Ti3RuZn2 (P4/mmm)

The starting structure is a calculated one from the Alexandria database (agm002383819).

Method
r2SCAN: meta-GGA DFT (VASP), gave the structure
HSE06: hybrid DFT (VASP), at the r2SCAN geometry
PBEsol: plane-wave DFT (VASP), relaxed for itself
MACE-MPA-0: machine-learned potential, relaxed for itself

Computing times, on virtual CPUs of a shared Intel Xeon server
Method | k-points | One run
r2SCAN (VASP) | 12×12×4 | not given
r2SCAN (GPAW) | 12×12×4 | 2.4 min on 8 CPUs
PBEsol (VASP) | 12×12×4 | not given
OFR2 (VASP) | 12×12×4 | not given
r2SCAN+rVV10 (VASP) | 12×12×4 | not given
HSE06 (VASP) | 10×10×4 | not given
HSEsol (VASP) | 10×10×4 | not given
MACE-MPA-0 | n/a | under 1 s on 1 CPU
One run is the wall time to compute the 6-atom cell from scratch, at fixed geometry with those k-points, plus any analysis of its bands, orbitals and charges, which differs between methods. HSE06 (VASP) takes its exact exchange from every second k-point along each axis. HSEsol (VASP) takes its exact exchange from every second k-point along each axis.

HSE06 tends to make a metal's bands too wide and its moments too large, so a GGA is often nearer to measurement. The density of states is a broadened average over interpolated bands, and can be 20% or more from the value at the Fermi level itself.

Structure
The crystal is tetragonal, P4/mmm (No. 123), with a = 3.102 Å, c = 9.331 Å. Its sites are Ti 1a (0, 0, 0), 2g (0, 0, 0.339); Zn 2h (1/2, 1/2, 0.170); Ru 1d (1/2, 1/2, 1/2).

Properties
Property | r2SCAN | HSE06 | PBEsol | MACE-MPA-0
Formation energy (eV/atom) | −0.428 | n/a | −0.386 | −0.368
Volume per atom (Å³) | 14.97 | n/a | 14.62 | 15.20
Bulk modulus (GPa) | n/a | n/a | 154 | 134
Density of states at E_F (states/eV per atom) | 0.40 | 0.21 | 0.45 | n/a
Shear modulus (GPa) | n/a | n/a | 72 | 64
Debye temperature from elasticity (K) | n/a | n/a | 434 | 410
Highest phonon at Γ (cm⁻¹) | n/a | n/a | 309 | 245

It has no band gap in r2SCAN, and the states at the Fermi level are mainly Ti d. It has none in HSE06 or HSEsol either.

Stability
At 0 K, PBEsol finds no imaginary vibration at the zone centre.